Relaxed structures: Cu2Bi5O12

One point defect at a time was put into Cu2Bi5O12: O vacancy (next to 1 Bi and 2 Cu); O vacancy (next to 2 Bi and 2 Cu); Bi vacancy (site 2 of 3). The perfect cell has 38 atoms. Its lattice was held, and the atoms relaxed.

Cu2Bi5O12 (C2/m), spin-polarized, relaxed in r2SCAN:
{"group": "C2/m", "cell": {"a": 12.518, "b": 6.037, "c": 7.056, "beta": 107.48}, "sites": [["Bi", "2c", 0, 0, 0.5], ["Bi", "4i", 0.1839, 0.5, 0.3496], ["Bi", "4i", 0.1862, 0.5, 0.8413], ["Cu", "4g", 0, 0.2401, 0], ["O", "4i", 0.0007, 0.5, 0.1857], ["O", "4i", 0.001, 0, 0.1923], ["O", "8j", 0.1314, 0.2384, 0.5696], ["O", "8j", 0.1645, 0.2676, 0.0868]]}

Cu2Bi5O12 (C2/m), spin-polarized, relaxed in PBEsol (doubtful):
{"group": "C2/m", "cell": {"a": 12.399, "b": 6.024, "c": 7.092, "beta": 106.96}, "sites": [["Bi", "2c", 0, 0, 0.5], ["Bi", "4i", 0.1853, 0.5, 0.3494], ["Bi", "4i", 0.188, 0.5, 0.8394], ["Cu", "4g", 0, 0.2413, 0], ["O", "4i", 0.0007, 0.5, 0.8166], ["O", "4i", 0.0056, 0, 0.1947], ["O", "8j", 0.1387, 0.2442, 0.5749], ["O", "8j", 0.1606, 0.2585, 0.0769]]}

A neutral O vacancy (next to 1 Bi and 2 Cu) in Cu2Bi5O12 (C2/m), 38-atom cell, spin-polarized, relaxed in r2SCAN:
37
Lattice="-6.2587 -3.0187 0.0121 -4.1519 3.0187 -6.7219 2.1069 -6.0375 -6.734" pbc="T T T"
Bi -6.711 -2.994 -11.228
O -2.985 -3.042 -11.049
O -4.963 -4.524 -10.258
O -4.925 -1.523 -10.283
Cu -3.133 -1.587 -9.967
Cu -3.162 -4.47 -9.931
O -7.566 -4.593 -9.596
O -1.364 -4.457 -9.466
Bi -5.888 -6.039 -9.066
O -3.423 -0.066 -8.868
O -3.423 -5.985 -8.84
Bi -1.476 -6.072 -7.75
Bi -7.725 -2.963 -7.743
O 0.517 -4.401 -7.491
O -5.891 -4.69 -7.371
O -5.716 1.344 -7.44
O -5.881 -1.349 -7.34
Bi -4.056 -3.017 -6.591
O -2.549 -7.52 -6.295
O -8.703 -1.491 -6.303
O -2.476 -4.494 -6.211
O -2.418 -1.561 -6.21
Bi -0.397 -3.017 -5.778
Bi -6.671 -0.007 -5.755
O -4.716 -5.787 -4.731
O -5.036 -3.003 -4.705
O -4.748 -0.237 -4.732
Bi -2.546 -0.054 -4.484
O -0.843 -1.686 -3.81
O -7.135 -1.329 -3.772
Cu -5.199 -4.445 -3.366
Cu -5.222 -1.57 -3.345
O -3.291 -4.46 -2.866
O -3.32 -1.539 -2.798
Bi -1.668 -3.02 -2.337
O -5.571 -3.022 -2.088
Bi -6.154 -3.023 -0.056

A neutral O vacancy (next to 1 Bi and 2 Cu) in Cu2Bi5O12 (C2/m), 38-atom cell, spin-polarized, relaxed in PBEsol:
37
Lattice="-6.1996 -3.0122 -0.0025 -4.1285 3.0122 -6.7856 2.0711 -6.0244 -6.7831" pbc="T T T"
Bi -6.641 -2.987 -11.32
O -2.935 -3.034 -11.23
O -4.91 -1.506 -10.481
O -4.944 -4.519 -10.449
Cu -3.149 -4.459 -10.081
Cu -3.124 -1.581 -10.117
O -7.513 -4.562 -9.695
O -1.358 -4.467 -9.586
Bi -5.833 -6.02 -9.139
O -3.454 -0.106 -8.959
O -3.46 -5.932 -8.928
Bi -1.471 -6.044 -7.819
Bi -7.673 -2.984 -7.83
O 0.47 -4.417 -7.504
O -5.709 1.368 -7.455
O -5.845 -4.617 -7.449
O -5.829 -1.393 -7.407
Bi -4.063 -3.01 -6.637
O -2.503 -7.52 -6.308
O -2.382 -1.551 -6.26
O -8.644 -1.495 -6.322
O -2.412 -4.473 -6.246
Bi -0.452 -2.989 -5.803
Bi -6.668 -0.027 -5.799
O -4.673 -5.763 -4.776
O -4.714 -0.247 -4.765
O -5.005 -2.997 -4.74
Bi -2.517 -0.036 -4.504
O -0.848 -1.645 -3.833
O -7.078 -1.374 -3.801
Cu -5.156 -4.445 -3.395
Cu -5.181 -1.568 -3.37
O -3.265 -4.471 -2.899
O -3.297 -1.522 -2.822
Bi -1.653 -3.018 -2.343
O -5.507 -3.024 -2.094
Bi -6.126 -3.016 -0.049

A neutral O vacancy (next to 2 Bi and 2 Cu) in Cu2Bi5O12 (C2/m), 38-atom cell, spin-polarized, relaxed in r2SCAN:
37
Lattice="-6.2587 -3.0187 0.0121 -4.1519 3.0187 -6.7219 2.1069 -6.0375 -6.734" pbc="T T T"
O -2.607 -2.955 -11.463
Bi -6.691 -2.958 -11.198
O -4.893 -4.595 -10.582
Cu -3.09 -1.567 -10.166
Cu -3.138 -4.475 -9.979
O -7.517 -4.465 -9.499
O -7.506 -1.641 -9.513
O -1.375 -4.56 -9.393
Bi -5.962 -5.946 -9.067
O -3.539 -3.029 -8.862
O -3.481 -0.005 -8.866
Bi -7.837 -2.998 -7.737
Bi -1.223 -6.048 -7.649
O -5.607 -4.516 -7.286
O 0.574 -4.649 -7.226
O -5.624 1.648 -7.177
O -5.613 -1.561 -7.143
Bi -4.086 -9.001 -6.716
Bi -4.154 -3.07 -6.727
O -2.549 -7.621 -6.325
O -2.598 -4.472 -6.321
O -8.848 -1.407 -6.298
O -2.7 -1.561 -6.241
Bi -0.557 -2.984 -5.735
Bi -6.779 -0.059 -5.668
O -4.765 -3.113 -4.739
O -4.833 -6.032 -4.641
Bi -2.545 -0.079 -4.411
O -4.928 0.002 -4.268
O -0.809 -4.4 -3.991
O -0.854 -1.6 -3.976
O -7.008 -1.477 -3.904
Cu -5.211 -4.477 -3.414
Cu -5.25 -1.554 -3.265
O -3.463 -1.414 -2.722
Bi -1.593 -3.086 -2.282
O -5.619 -2.988 -2.13

A neutral O vacancy (next to 2 Bi and 2 Cu) in Cu2Bi5O12 (C2/m), 38-atom cell, spin-polarized, relaxed in PBEsol:
37
Lattice="-6.1996 -3.0122 -0.0025 -4.1285 3.0122 -6.7856 2.0711 -6.0244 -6.7831" pbc="T T T"
O -2.637 -2.95 -11.571
Bi -6.622 -2.975 -11.284
O -4.891 -4.562 -10.681
Cu -3.088 -1.561 -10.241
Cu -3.124 -4.451 -10.092
O -7.456 -4.459 -9.623
O -7.444 -1.611 -9.628
O -1.336 -4.551 -9.537
Bi -5.909 -5.972 -9.156
O -3.471 0 -8.954
O -3.504 -3.03 -8.921
Bi -7.745 -3.001 -7.816
Bi -1.265 -6.038 -7.742
O 0.502 -4.618 -7.276
O -5.638 -4.506 -7.329
O -5.617 -1.547 -7.236
O -5.647 1.627 -7.243
Bi -4.068 -8.983 -6.783
Bi -4.129 -3.062 -6.795
O -8.745 -1.411 -6.364
O -2.498 -7.58 -6.336
O -2.537 -4.48 -6.345
O -2.613 -1.574 -6.334
Bi -0.575 -2.978 -5.779
Bi -6.741 -0.043 -5.736
O -4.78 -3.093 -4.801
O -4.773 -6.021 -4.682
Bi -2.518 -0.048 -4.453
O -4.883 -0.001 -4.317
O -0.82 -4.411 -3.99
O -0.858 -1.597 -3.969
O -6.99 -1.459 -3.92
Cu -5.166 -4.469 -3.444
Cu -5.206 -1.565 -3.312
O -3.408 -1.446 -2.782
Bi -1.614 -3.058 -2.31
O -5.586 -2.983 -2.139

A neutral Bi vacancy (site 2 of 3) in Cu2Bi5O12 (C2/m), 38-atom cell, spin-polarized, relaxed in r2SCAN:
37
Lattice="-6.2587 -3.0187 0.0121 -4.1519 3.0187 -6.7219 2.1069 -6.0375 -6.734" pbc="T T T"
O -2.596 -3.113 -11.206
Bi -6.556 -3.132 -11.028
O -4.806 -4.561 -10.876
Cu -3.131 -1.574 -10.085
Cu -3.144 -4.511 -10.033
O -1.405 -4.561 -9.356
O -7.495 -1.692 -9.357
O -7.568 -4.425 -9.348
O -3.549 -6.041 -8.854
O -3.519 0.032 -8.869
O -3.828 -2.973 -8.791
Bi -1.722 -5.917 -7.764
Bi -7.864 -3.097 -7.754
O -5.716 -1.368 -7.096
O -5.559 1.284 -7.086
O 0.04 -5.099 -6.997
O -6.084 -4.002 -6.917
Bi -4.224 -2.921 -6.707
O -2.072 -7.542 -6.404
O -2.727 -4.542 -6.391
O -8.461 -1.526 -6.427
O -2.601 -1.435 -6.385
Bi -0.497 -3.045 -5.83
Bi -6.635 0.038 -5.7
O -4.827 -6.125 -4.68
O -4.442 -3.003 -4.575
O -4.751 0.003 -4.594
O -6.882 -1.478 -4.25
Bi -2.354 0.131 -4.311
O -0.805 -1.601 -4.057
O -0.855 -4.442 -4.046
Cu -5.193 -4.495 -3.408
Cu -5.176 -1.527 -3.353
O -3.314 -1.298 -2.569
Bi -1.664 -3.003 -2.355
O -5.738 -3.03 -2.203
Bi -0.107 -0.065 -0.043

A neutral Bi vacancy (site 2 of 3) in Cu2Bi5O12 (C2/m), 38-atom cell, spin-polarized, relaxed in PBEsol (doubtful):
37
Lattice="-6.1996 -3.0122 -0.0025 -4.1285 3.0122 -6.7856 2.0711 -6.0244 -6.7831" pbc="T T T"
O -2.566 -3.015 -11.302
Bi -6.502 -3.085 -11.182
O -4.742 -4.513 -11.023
Cu -3.112 -4.448 -10.165
Cu -3.091 -1.523 -10.113
O -1.389 -4.579 -9.531
O -7.463 -4.347 -9.458
O -7.48 -1.577 -9.483
O -3.533 -5.966 -9.031
O -3.488 0.024 -8.883
O -3.69 -2.892 -8.824
Bi -1.742 -5.889 -7.863
Bi -7.684 -3.019 -7.807
O -5.933 -1.472 -7.261
O 0.025 -5.063 -7.086
O -5.537 1.214 -7.138
O -5.971 -4.111 -7.03
Bi -4.164 -2.905 -6.757
Bi -4.24 2.924 -6.799
O -2.161 -7.5 -6.449
O -2.649 -4.545 -6.423
O -8.506 -1.499 -6.411
O -2.429 -1.394 -6.391
Bi -0.505 -2.996 -5.879
Bi -6.671 -0.011 -5.742
O -4.713 -0.301 -4.768
O -4.783 -6.006 -4.627
O -4.53 -3.019 -4.612
Bi -2.423 0.066 -4.398
O -6.884 -1.548 -4.257
O -0.832 -4.419 -4.001
O -0.818 -1.586 -4.033
Cu -5.159 -4.49 -3.411
Cu -5.171 -1.552 -3.415
O -3.308 -1.366 -2.606
Bi -1.658 -2.999 -2.354
O -5.625 -3.012 -2.251
